ZnMgBr2I2 (Pmm2)

ZnMgBr2I2 was modelled from CdHgBr2I2 (Pmm2; itself made from HgI2 by substitution) by replacing Hg by Mg, then replacing Cd by Zn.

We optimised the atoms and lattice with plane-wave PBE+D3(BJ) in Quantum ESPRESSO, keeping the symmetry. We then ran the hybrid HSE06@PBE (GPAW) on the result. For comparison we relaxed it with the machine-learned potential MACE-MPA-0+D3(BJ).

Computing times, on virtual CPUs of a shared server
Method | k-points | One run
PBE+D3(BJ) (Quantum ESPRESSO) | 7×7×2 | 2.5 min on 2 CPUs
HSE06@PBE (GPAW) | 4×4×1 | not given
MACE-MPA-0+D3(BJ) | n/a | under 1 s on 1 CPU
One run is the wall time to compute the 6-atom cell from scratch, at fixed geometry with those k-points, plus any analysis of its bands, orbitals and charges, which differs between methods.

Spin-orbit coupling is left out of the properties listed below, though the crystal holds I. The formation energy's elemental references include the Br2 molecule and the I2 molecule.

The crystal is orthorhombic (Pmm2). Its primitive cell in JSON:
{"lattice_angstrom": [[0.0, 0.0, 4.0978], [4.0667, 0.0, 0.0], [0.0, 11.9731, 0.0]], "species": ["Br", "Br", "Zn", "I", "I", "Mg"], "fractional": [[0.5, 0.0, 0.6329], [0.5, 0.0, 0.1233], [0.5, 0.5, 0.0054], [0.0, 0.5, 0.8697], [0.0, 0.5, 0.3597], [0.0, 0.0, 0.509]]}

Band gap (eV): PBE+D3(BJ) gives 2.34, HSE06@PBE gives 3.28
Formation energy (eV/atom): PBE+D3(BJ) gives −1.190, MACE-MPA-0+D3(BJ) gives −1.240
Volume per atom (Å³): PBE+D3(BJ) gives 33.25, MACE-MPA-0+D3(BJ) gives 33.03
Bulk modulus (GPa): MACE-MPA-0+D3(BJ) gives 15

In PBE+D3(BJ) the gap is indirect; the valence edge is mainly I p.

At 0 K, MACE-MPA-0+D3(BJ) finds no imaginary vibration in a supercell of 24 atoms.